Crystal record: RuPt2AgAl4 (R-3m)

This crystal was derived from RuNi2AgCu4 (R-3m; itself made from RuNiAl2 by substitution) by replacing Ni by Pt, then replacing Cu by Al.

Structure relaxed by r2SCAN in the program VASP. Relaxed separately: the machine-learned potential MACE-MPA-0.

Computing times, on virtual CPUs of a shared Intel Xeon server
Method | k-points | One run
r2SCAN (VASP) | 10×10×10 | not given
MACE-MPA-0 | n/a | under 1 s on 1 CPU
PBEsol+DMFT (w2dynamics) | 10×10×10 | 9 min on 8 CPUs
One run is the wall time to compute the 8-atom cell from scratch, at fixed geometry with those k-points, plus any analysis of its bands, orbitals and charges, which differs between methods. DMFT's k-points and times are for primitive cells, which can have fewer atoms, and one run covers its bands and all the iterations of its loop.

The density of states is a broadened average over interpolated bands, and can be 20% or more from the value at the Fermi level itself.

The crystal is trigonal (R-3m). Its primitive cell in POSCAR format:
RuPt2AgAl4
1.0
-1.2449 3.5104 -2.1504
1.2449 -3.5104 -2.1504
-6.314 -3.5565 2.1504
Pt Al Ru Ag
2 4 1 1
Direct
0.4976 0.2488 0.7463
0.5024 0.7512 0.2537
0.2419 0.621 0.8629
0.7581 0.379 0.1371
0.2575 0.1288 0.3863
0.7425 0.8712 0.6137
0 0.5 0.5
0 0 0

At 0 K, MACE-MPA-0 finds no imaginary vibration in a supercell of 32 atoms.

Method | Formation energy (eV/atom) | Volume per atom (Å³) | Bulk modulus (GPa) | Density of states at E_F (states/eV per atom)
r2SCAN | −0.780 | 14.30 | n/a | 0.15
MACE-MPA-0 | −0.697 | 14.63 | 169 | n/a

It has no band gap in r2SCAN. Dynamical mean-field theory (PBEsol+DMFT in w2dynamics; U = 4.7 eV and J = 0.62 eV on Ru d) describes the paramagnet at 600 K. Such results depend on U and J. The paramagnet is a Fermi liquid. It has a mass enhancement of 1.0 and no large unscreened d moment.